Relaxed structures: Ta5W2CN6

The amount of Ti in Ta5W2CN6 was varied, by putting it in place of one W atom (site 2 of 2) in cells of 42 and 28 atoms. In each cell the atoms and the lattice relaxed.

Ta5W2CN6 (P3m1), relaxed in PBEsol:
{"group": "P3m1", "cell": {"a": 2.925, "c": 19.945}, "sites": [["C", "1a", 0, 0, 0.2851], ["N", "1a", 0, 0, 0.1384], ["N", "1a", 0, 0, 0.4313], ["N", "1a", 0, 0, 0.5742], ["N", "1a", 0, 0, 0.7174], ["N", "1a", 0, 0, 0.857], ["N", "1a", 0, 0, 0.9962], ["Ta", "1b", "1/3", "2/3", 0.0692], ["Ta", "1b", "1/3", "2/3", 0.2142], ["Ta", "1b", "1/3", "2/3", 0.3563], ["Ta", "1b", "1/3", "2/3", 0.5011], ["Ta", "1b", "1/3", "2/3", 0.6451], ["W", "1b", "1/3", "2/3", 0.7877], ["W", "1b", "1/3", "2/3", 0.9266]]}

Ta5W2CN6 (P3m1), relaxed in r2SCAN+SOC:
{"group": "P3m1", "cell": {"a": 2.936, "c": 20.046}, "sites": [["C", "1a", 0, 0, 0.2852], ["N", "1a", 0, 0, 0.1382], ["N", "1a", 0, 0, 0.4315], ["N", "1a", 0, 0, 0.5743], ["N", "1a", 0, 0, 0.7174], ["N", "1a", 0, 0, 0.857], ["N", "1a", 0, 0, 0.9961], ["Ta", "1b", "1/3", "2/3", 0.0694], ["Ta", "1b", "1/3", "2/3", 0.2146], ["Ta", "1b", "1/3", "2/3", 0.3561], ["Ta", "1b", "1/3", "2/3", 0.501], ["Ta", "1b", "1/3", "2/3", 0.6448], ["W", "1b", "1/3", "2/3", 0.7875], ["W", "1b", "1/3", "2/3", 0.9269]]}

Ta5W2CN6 (P3m1), relaxed in HSE06:
{"group": "P3m1", "cell": {"a": 2.928, "c": 19.969}, "sites": [["C", "1a", 0, 0, 0.2851], ["N", "1a", 0, 0, 0.1376], ["N", "1a", 0, 0, 0.4318], ["N", "1a", 0, 0, 0.5749], ["N", "1a", 0, 0, 0.7178], ["N", "1a", 0, 0, 0.8569], ["N", "1a", 0, 0, 0.9957], ["Ta", "1b", "1/3", "2/3", 0.069], ["Ta", "1b", "1/3", "2/3", 0.2143], ["Ta", "1b", "1/3", "2/3", 0.3562], ["Ta", "1b", "1/3", "2/3", 0.5012], ["Ta", "1b", "1/3", "2/3", 0.6453], ["W", "1b", "1/3", "2/3", 0.788], ["W", "1b", "1/3", "2/3", 0.9263]]}

Ti substituting for W (site 2 of 2) in Ta5W2CN6 (P3m1), 16.7% Ti, relaxed in r2SCAN:
{"group": "P31m", "cell": {"a": 5.082, "c": 20.012}, "sites": [["C", "3c", 0, 0.6668, 0.2849], ["N", "3c", 0, 0.666, 0.9948], ["N", "3c", 0, 0.6662, 0.1377], ["N", "3c", 0, 0.6664, 0.7189], ["N", "3c", 0, 0.6665, 0.575], ["N", "3c", 0, 0.6667, 0.4318], ["N", "3c", 0, 0.6688, 0.857], ["Ta", "1a", 0, 0, 0.068], ["Ta", "1a", 0, 0, 0.2139], ["Ta", "1a", 0, 0, 0.3559], ["Ta", "1a", 0, 0, 0.5012], ["Ta", "1a", 0, 0, 0.6456], ["Ta", "2b", "1/3", "2/3", 0.0688], ["Ta", "2b", "1/3", "2/3", 0.214], ["Ta", "2b", "1/3", "2/3", 0.3559], ["Ta", "2b", "1/3", "2/3", 0.5012], ["Ta", "2b", "1/3", "2/3", 0.6454], ["Ti", "1a", 0, 0, 0.9273], ["W", "1a", 0, 0, 0.7885], ["W", "2b", "1/3", "2/3", 0.7876], ["W", "2b", "1/3", "2/3", 0.9269]]}

Ti substituting for W (site 2 of 2) in Ta5W2CN6 (P3m1), 16.7% Ti, relaxed in PBEsol:
{"group": "P31m", "cell": {"a": 5.06, "c": 19.912}, "sites": [["C", "3c", 0, 0.6668, 0.2849], ["N", "3c", 0, 0.6661, 0.995], ["N", "3c", 0, 0.6664, 0.138], ["N", "3c", 0, 0.6665, 0.7187], ["N", "3c", 0, 0.6665, 0.5747], ["N", "3c", 0, 0.6667, 0.4315], ["N", "3c", 0, 0.6687, 0.8572], ["Ta", "1a", 0, 0, 0.0678], ["Ta", "1a", 0, 0, 0.2136], ["Ta", "1a", 0, 0, 0.3561], ["Ta", "1a", 0, 0, 0.5013], ["Ta", "1a", 0, 0, 0.6456], ["Ta", "2b", "1/3", "2/3", 0.0687], ["Ta", "2b", "1/3", "2/3", 0.2138], ["Ta", "2b", "1/3", "2/3", 0.3561], ["Ta", "2b", "1/3", "2/3", 0.5013], ["Ta", "2b", "1/3", "2/3", 0.6455], ["Ti", "1a", 0, 0, 0.9271], ["W", "1a", 0, 0, 0.7886], ["W", "2b", "1/3", "2/3", 0.7876], ["W", "2b", "1/3", "2/3", 0.9269]]}

Ti substituting for W (site 2 of 2) in Ta5W2CN6 (P3m1), 16.7% Ti, relaxed in r2SCAN+SOC:
{"group": "P31m", "cell": {"a": 5.08, "c": 20.01}, "sites": [["C", "3c", 0, 0.6668, 0.2849], ["N", "3c", 0, 0.6661, 0.995], ["N", "3c", 0, 0.6663, 0.1379], ["N", "3c", 0, 0.6664, 0.7187], ["N", "3c", 0, 0.6666, 0.5748], ["N", "3c", 0, 0.6667, 0.4316], ["N", "3c", 0, 0.6687, 0.8572], ["Ta", "1a", 0, 0, 0.0681], ["Ta", "1a", 0, 0, 0.214], ["Ta", "1a", 0, 0, 0.3559], ["Ta", "1a", 0, 0, 0.5011], ["Ta", "1a", 0, 0, 0.6454], ["Ta", "2b", "1/3", "2/3", 0.0689], ["Ta", "2b", "1/3", "2/3", 0.2141], ["Ta", "2b", "1/3", "2/3", 0.3559], ["Ta", "2b", "1/3", "2/3", 0.5011], ["Ta", "2b", "1/3", "2/3", 0.6452], ["Ti", "1a", 0, 0, 0.9274], ["W", "1a", 0, 0, 0.7885], ["W", "2b", "1/3", "2/3", 0.7875], ["W", "2b", "1/3", "2/3", 0.927]]}

Ti substituting for W (site 2 of 2) in Ta5W2CN6 (P3m1), 16.7% Ti, relaxed in HSE06:
{"group": "P31m", "cell": {"a": 5.065, "c": 19.937}, "sites": [["C", "3c", 0, 0.6668, 0.2849], ["N", "3c", 0, 0.6662, 0.1375], ["N", "3c", 0, 0.6662, 0.9943], ["N", "3c", 0, 0.6664, 0.7192], ["N", "3c", 0, 0.6665, 0.5753], ["N", "3c", 0, 0.6667, 0.4319], ["N", "3c", 0, 0.6693, 0.857], ["Ta", "1a", 0, 0, 0.0678], ["Ta", "1a", 0, 0, 0.2138], ["Ta", "1a", 0, 0, 0.3559], ["Ta", "1a", 0, 0, 0.5013], ["Ta", "1a", 0, 0, 0.6457], ["Ta", "2b", "1/3", "2/3", 0.0686], ["Ta", "2b", "1/3", "2/3", 0.2139], ["Ta", "2b", "1/3", "2/3", 0.356], ["Ta", "2b", "1/3", "2/3", 0.5013], ["Ta", "2b", "1/3", "2/3", 0.6456], ["Ti", "1a", 0, 0, 0.9273], ["W", "1a", 0, 0, 0.7887], ["W", "2b", "1/3", "2/3", 0.7877], ["W", "2b", "1/3", "2/3", 0.9267]]}

Ti substituting for W (site 2 of 2) in Ta5W2CN6 (P3m1), 25% Ti, relaxed in r2SCAN:
28
Lattice="2.9357 0 0 -1.4679 2.5424 0 0 0 40.0029" pbc="T T T"
Ta 0 1.695 1.388
N 0 0 2.765
Ta 0 1.695 4.301
C 0 0 5.715
Ta 0 1.695 7.139
N 0 0 8.648
Ta 0 1.695 10.044
N 0 0 11.514
Ta 0 1.695 12.928
N 0 0 14.391
W 0 1.695 15.791
N 0 0 17.111
Ti 0 1.695 18.577
N 0 0 19.939
Ta 0 1.695 21.345
N 0 0 22.767
Ta 0 1.695 24.251
C 0 0 25.678
Ta 0 1.695 27.095
N 0 0 28.61
Ta 0 1.695 30.002
N 0 0 31.476
Ta 0 1.695 32.889
N 0 0 34.344
W 0 1.695 35.748
N 0 0 37.135
W 0 1.695 38.532
N 0 0 39.919

Ti substituting for W (site 2 of 2) in Ta5W2CN6 (P3m1), 25% Ti, relaxed in PBEsol:
28
Lattice="2.9223 0 0 -1.4612 2.5308 0 0 0 39.8029" pbc="T T T"
Ta 0 1.687 1.382
N 0 0 2.765
Ta 0 1.687 4.277
C 0 0 5.691
Ta 0 1.687 7.111
N 0 0 8.606
Ta 0 1.687 9.999
N 0 0 11.457
Ta 0 1.687 12.869
N 0 0 14.32
W 0 1.687 15.715
N 0 0 17.037
Ti 0 1.687 18.477
N 0 0 19.833
Ta 0 1.687 21.232
N 0 0 22.647
Ta 0 1.687 24.121
C 0 0 25.545
Ta 0 1.687 26.96
N 0 0 28.459
Ta 0 1.687 29.85
N 0 0 31.309
Ta 0 1.687 32.723
N 0 0 34.166
W 0 1.687 35.569
N 0 0 36.951
W 0 1.687 38.341
N 0 0 39.729

Ti substituting for W (site 2 of 2) in Ta5W2CN6 (P3m1), 25% Ti, relaxed in r2SCAN+SOC:
28
Lattice="2.9344 0 0 -1.4672 2.5413 0 0 0 39.9978" pbc="T T T"
Ta 0 1.694 1.394
N 0 0 2.772
Ta 0 1.694 4.304
C 0 0 5.719
Ta 0 1.694 7.141
N 0 0 8.649
Ta 0 1.694 10.045
N 0 0 11.514
Ta 0 1.694 12.927
N 0 0 14.389
W 0 1.694 15.789
N 0 0 17.11
Ti 0 1.694 18.574
N 0 0 19.937
Ta 0 1.694 21.343
N 0 0 22.762
Ta 0 1.694 24.246
C 0 0 25.671
Ta 0 1.694 27.087
N 0 0 28.6
Ta 0 1.694 29.993
N 0 0 31.465
Ta 0 1.694 32.878
N 0 0 34.334
W 0 1.694 35.738
N 0 0 37.132
W 0 1.694 38.533
N 0 0 39.922

Ti substituting for W (site 2 of 2) in Ta5W2CN6 (P3m1), 25% Ti, relaxed in HSE06:
28
Lattice="2.926 0 0 -1.463 2.5339 0 0 0 39.8621" pbc="T T T"
Ta 0 1.689 1.378
N 0 0 2.748
Ta 0 1.689 4.28
C 0 0 5.693
Ta 0 1.689 7.114
N 0 0 8.618
Ta 0 1.689 10.009
N 0 0 11.478
Ta 0 1.689 12.884
N 0 0 14.348
W 0 1.689 15.736
N 0 0 17.046
Ti 0 1.689 18.512
N 0 0 19.862
Ta 0 1.689 21.268
N 0 0 22.689
Ta 0 1.689 24.165
C 0 0 25.587
Ta 0 1.689 27.002
N 0 0 28.512
Ta 0 1.689 29.9
N 0 0 31.371
Ta 0 1.689 32.777
N 0 0 34.225
W 0 1.689 35.627
N 0 0 37.004
W 0 1.689 38.39
N 0 0 39.775
